Relaxed structures: MgAgHgSn

In MgAgHgSn, every Hg atom was replaced by Zn, Cd, In or Au. Each began in the structure of MgAgHgSn, and the atoms and the lattice relaxed within its symmetry.

MgAgInSn (F-43m), held on the lattice of MgAgHgSn, relaxed in PBEsol (GPAW):
{"group": "F-43m", "cell": {"a": 6.963}, "sites": [["Ag", "4b", 0, 0, 0.5], ["In", "4a", 0, 0, 0], ["Mg", "4c", 0.25, 0.25, 0.25], ["Sn", "4d", 0.25, 0.25, 0.75]]}
